Magnetic moments of MgV2O4 (I41/a)

The starting structure is Materials Project mp-18900.

Method
VASP relaxed the atoms and the lattice in PBE+U, with PBE PAW potentials (O, Mg, V_pv), a 520 eV cutoff, Gaussian smearing of 0.05 eV, U = 3.25 eV on V d and 5×5×5 k-points along the computed cell's own vectors. r2SCAN was run once at that geometry, with no U, from the same starting spins. The spins are collinear and spin–orbit coupling is left out, so no moment has an orbital part. An atom's moment is the part within a sphere round it, so the atoms' moments needn't add up to the cell's. In a test, such moments on V to Ni lay typically 0.2 to 0.4 μB from measured ordered moments. In a test, a search of spin orders like the one below ended with antiparallel spins for three in four known antiferromagnets, and with parallel ones for seven in eight ferromagnets.

Computing times, on virtual CPUs of a shared Intel Xeon server
Method | k-points | Work | Runs | Total CPU time
PBE+U (VASP) | 5×5×5 | 1 cell of 14 atoms, relaxed | 15 | 8.1 h
r2SCAN (VASP) | 5×5×5 | 1 cell of 14 atoms, fixed geometry | 1 | 70 min
A total includes any relaxation, mostly from another method's geometry, and further runs for band edges, spin states, other properties or references, whose cells and meshes can differ.

The relaxed crystal lies within 0.1 Å of the higher symmetry I41/amd. In a test of crystals so near a higher symmetry, about one in twenty had stopped over 1 meV per atom short of its minimum. The PBE+U formation energy is against the pure elements, each relaxed by the same method but with no U on V. It includes the fitted corrections of Wang et al. (2021) that the Materials Project uses: −0.687 eV for each O and −1.700 eV for each V. In a test on known compounds, such values lay typically 0.05 eV per atom from measured enthalpies, and over 0.18 in one case of ten. It doesn't show whether the crystal is stable against other compounds.

Structure
The crystal is tetragonal, I41/a (No. 88, origin choice 1), with a = 6.096 Å, c = 8.464 Å. These and the sites are of the conventional cell, and the computed one has 14 atoms.

Element | Site | Position | Spin moment in PBE+U (μB) | Spin moment in r2SCAN (μB)
O | 16f | 0.2706, 0.0066, 0.1335 | −0.01 | 0.00
Mg | 4a | 0, 0, 0 | 0.01 | 0.01
V | 8d | 1/4, 0, 0.3750 | 1.90 | 1.86

Results
Property | Method and value
Net spin moment of the 14-atom cell | PBE+U gives 8.00 μB, r2SCAN gives 8.00 μB
Formation energy | PBE+U gives −2.727 eV/atom
Volume | PBE+U gives 11.23 Å³ per atom

In PBE+U the state given has parallel spins, and a gap at the computed k-points. Its spins started with sizes of 3 μB on V. The crystal was first relaxed from a start with parallel spins, and two other patterns of signs were then tried at that geometry. The first state was taken further. The nearest other had antiparallel spins that cancel, and lay 14 meV per atom of V above it. An order that wasn't tried may lie lower. While the symmetry was kept, the lowest of these states had partly filled d levels and no gap. So it was relaxed again with no symmetry, which lets the d orbitals fill otherwise. That lowered it by 97 meV per atom, and gave the structure and values here. The orders weren't compared again. Any distortions of under 0.02 Å were then averaged out. The crystal started in the space group Fd-3m and ended in I41/a. That change may belong to this one state at 0 K, and need not be seen in a sample.

Experiment
The measured magnetic order is antiferromagnetic (Weber et al., 2017).